Relaxed structures: Ti3Sn

Films of Ti3Sn with (0001) faces were cut to different thicknesses. Each has the bulk's composition, and bare surfaces. The in-plane lattice was held at the bulk's, and all atoms relaxed.

The (0001) surface of Ti3Sn (P63/mmc), 4.7 Å film, relaxed in r2SCAN (VASP):
8
Lattice="5.8914 0 0 -2.9457 5.1021 0 0 0 15.3478" pbc="T T F"
Sn 0 3.401 6.173
Ti 1.543 0.891 6.664
Ti 4.349 0.891 6.664
Ti 2.946 3.321 6.664
Ti 0 1.781 8.684
Ti -1.403 4.211 8.684
Ti 1.403 4.211 8.684
Sn 2.946 1.701 9.175

The (0001) surface of Ti3Sn (P63/mmc), 7.0 Å film, relaxed in r2SCAN (VASP):
12
Lattice="5.8914 0 0 -2.9457 5.1021 0 0 0 17.6957" pbc="T T F"
Sn 0 3.401 6.209
Ti 1.452 0.838 6.564
Ti 4.439 0.838 6.564
Ti 2.946 3.426 6.564
Ti 0 1.724 8.848
Sn 2.946 1.701 8.848
Ti -1.452 4.24 8.848
Ti 1.452 4.24 8.848
Ti 1.452 0.838 11.131
Ti 4.439 0.838 11.131
Ti 2.946 3.426 11.131
Sn 0 3.401 11.486

The (0001) surface of Ti3Sn (P63/mmc), 9.4 Å film, relaxed in r2SCAN (VASP):
16
Lattice="5.8914 0 0 -2.9457 5.1021 0 0 0 20.0435" pbc="T T F"
Sn 0 3.401 6.186
Ti 1.491 0.861 6.572
Ti 4.401 0.861 6.572
Ti 2.946 3.381 6.572
Ti 0 1.686 8.764
Ti -1.486 4.259 8.764
Ti 1.486 4.259 8.764
Sn 2.946 1.701 8.901
Sn 0 3.401 11.143
Ti 1.46 0.843 11.28
Ti 4.431 0.843 11.28
Ti 2.946 3.416 11.28
Ti 0 1.721 13.472
Ti -1.455 4.242 13.472
Ti 1.455 4.242 13.472
Sn 2.946 1.701 13.857

The (0001) surface of Ti3Sn (P63/mmc), 9.4 Å film, relaxed in LDA (VASP):
16
Lattice="5.7874 0 0 -2.8937 5.0121 0 0 0 20.0435" pbc="T T F"
Sn 0 3.341 6.243
Ti 1.489 0.86 6.66
Ti 4.298 0.86 6.66
Ti 2.894 3.292 6.66
Ti 0 1.636 8.775
Ti -1.477 4.194 8.775
Ti 1.477 4.194 8.775
Sn 2.894 1.671 8.957
Sn 0 3.341 11.086
Ti 1.417 0.818 11.268
Ti 4.371 0.818 11.268
Ti 2.894 3.376 11.268
Ti 0 1.72 13.383
Ti -1.404 4.152 13.383
Ti 1.404 4.152 13.383
Sn 2.894 1.671 13.8
